Relaxed structures: PbO2

In PbO2, one Pb atom in 8 was replaced by Zr, Hf or Re. All runs used one cell of 24 atoms, in which the atoms and the lattice relaxed.

Zr substituting for Pb in PbO2 (Pnma), 1 in 8, relaxed in r2SCAN:
24
Lattice="0.0449 3.5303 5.6215 0.0449 -3.5303 5.6215 7.975 0 0.0648" pbc="T T T"
Pb 5.327 0.883 2.017
O 1.147 -0.853 2.059
O 3.075 0.883 2.252
O 4.883 -0.868 3.438
O 6.939 0.883 3.544
Pb 2.679 -0.886 3.678
Pb 6.709 -0.888 4.831
Pb 6.709 2.653 4.831
O 2.887 -2.648 5.035
O 0.913 -0.95 5.032
O 2.923 0.883 4.987
O 0.913 2.716 5.032
O 7.204 -2.648 6.297
O 5.117 -0.887 6.337
O 7.156 0.883 6.267
O 5.117 2.652 6.337
Zr 1.395 -2.648 6.485
Pb 1.357 0.883 6.482
Pb 5.361 0.883 7.641
O 1.192 -0.912 7.681
O 3.163 0.883 7.917
O 4.928 -0.897 9.06
O 6.959 0.883 9.154
Pb 2.724 -0.879 9.299

Zr substituting for Pb in PbO2 (Pnma), 1 in 8, relaxed in PBEsol:
24
Lattice="0.043 3.5223 5.63 0.043 -3.5223 5.63 8.0014 0 0.062" pbc="T T T"
Pb 5.348 0.881 2.026
O 1.147 -0.846 2.051
O 3.075 0.881 2.253
O 4.899 -0.869 3.446
O 6.974 0.881 3.542
Pb 2.68 -0.883 3.678
Pb 6.728 -0.888 4.843
Pb 6.728 2.649 4.843
O 0.916 -0.948 5.042
O 2.95 0.881 4.997
O 0.916 2.709 5.042
O 2.886 -2.642 5.051
O 7.237 -2.642 6.305
O 5.12 -0.89 6.345
O 7.17 0.881 6.273
O 5.12 2.651 6.345
Zr 1.401 -2.642 6.492
Pb 1.361 0.881 6.478
O 1.19 -0.915 7.681
Pb 5.377 0.881 7.658
O 3.164 0.881 7.931
O 4.942 -0.893 9.076
O 6.994 0.881 9.16
Pb 2.723 -0.878 9.308

Hf substituting for Pb in PbO2 (Pnma), 1 in 8, relaxed in r2SCAN:
24
Lattice="0.0284 3.524 5.6146 0.0284 -3.524 5.6146 7.9702 0 0.0408" pbc="T T T"
Pb 5.315 0.881 1.997
O 1.136 -0.836 2.053
O 3.064 0.881 2.221
O 4.868 -0.868 3.42
O 6.925 0.881 3.524
Pb 2.663 -0.885 3.665
Pb 6.693 -0.889 4.809
Pb 6.693 2.651 4.809
O 2.875 -2.643 5.023
O 0.902 -0.967 5.034
O 2.896 0.881 4.968
O 0.902 2.729 5.034
O 7.139 0.881 6.239
O 7.191 -2.643 6.274
O 5.097 -0.883 6.312
O 5.097 2.645 6.312
Hf 1.38 -2.643 6.463
Pb 1.337 0.881 6.476
Pb 5.334 0.881 7.615
O 1.165 -0.926 7.667
O 3.132 0.881 7.892
O 4.896 -0.894 9.035
O 6.933 0.881 9.119
Pb 2.692 -0.877 9.28

Hf substituting for Pb in PbO2 (Pnma), 1 in 8, relaxed in PBEsol:
24
Lattice="0.0286 3.5168 5.6243 0.0286 -3.5168 5.6243 7.9979 0 0.0411" pbc="T T T"
O 1.136 -0.832 2.047
Pb 5.339 0.879 2.008
O 3.065 0.879 2.226
O 4.886 -0.867 3.43
O 6.963 0.879 3.524
Pb 2.667 -0.882 3.667
Pb 6.715 -0.888 4.824
Pb 6.715 2.646 4.824
O 2.879 -2.638 5.04
O 0.907 -0.964 5.044
O 2.926 0.879 4.98
O 0.907 2.722 5.044
O 7.155 0.879 6.249
O 7.226 -2.638 6.286
O 5.102 -0.887 6.322
O 5.102 2.645 6.322
Hf 1.388 -2.638 6.474
Pb 1.344 0.879 6.474
Pb 5.354 0.879 7.635
O 1.164 -0.926 7.671
O 3.139 0.879 7.909
O 4.915 -0.891 9.054
O 6.971 0.879 9.131
Pb 2.696 -0.876 9.291

Re substituting for Pb in PbO2 (Pnma), 1 in 8, relaxed in r2SCAN:
24
Lattice="0.3123 3.5912 5.7063 0.3123 -3.5912 5.7063 8.2999 0 0.4516" pbc="T T T"
O 1.257 -0.399 1.943
Pb 5.594 0.898 2.334
O 3.475 0.898 2.747
O 7.267 0.898 3.702
O 5.289 -1.003 3.767
Pb 3.143 -0.819 4.091
O 1.191 -1.13 4.966
Pb 7.244 -0.878 5.035
Pb 7.244 2.674 5.035
O 1.191 2.925 4.966
O 3.346 0.898 5.44
O 3.075 -2.693 5.693
O 7.543 0.898 6.383
Re 1.445 -2.693 6.48
O 7.941 -2.693 6.604
O 5.76 -1.018 6.699
O 5.76 2.814 6.699
Pb 1.539 0.898 6.911
O 1.569 -1.397 7.65
Pb 5.884 0.898 7.945
O 3.579 0.898 8.544
O 5.602 -0.792 9.473
O 7.7 0.898 9.468
Pb 3.455 -0.976 9.797

Re substituting for Pb in PbO2 (Pnma), 1 in 8, relaxed in PBEsol:
24
Lattice="0.3095 3.5739 5.7028 0.3095 -3.5739 5.7028 8.3242 0 0.446" pbc="T T T"
O 1.271 -0.404 1.947
Pb 5.62 0.893 2.349
O 3.484 0.893 2.714
O 7.309 0.893 3.709
O 5.305 -0.997 3.768
Pb 3.132 -0.818 4.062
O 1.18 -1.13 4.981
Pb 7.26 -0.879 5.043
Pb 7.26 2.666 5.043
O 1.18 2.917 4.981
O 3.336 0.893 5.417
O 3.076 -2.68 5.67
O 7.583 0.893 6.403
Re 1.445 -2.68 6.463
O 7.948 -2.68 6.607
O 5.763 -1.006 6.693
O 5.763 2.793 6.693
Pb 1.535 0.893 6.888
O 1.58 -1.383 7.649
Pb 5.915 0.893 7.95
O 3.578 0.893 8.508
O 7.738 0.893 9.445
O 5.615 -0.79 9.47
Pb 3.441 -0.969 9.765
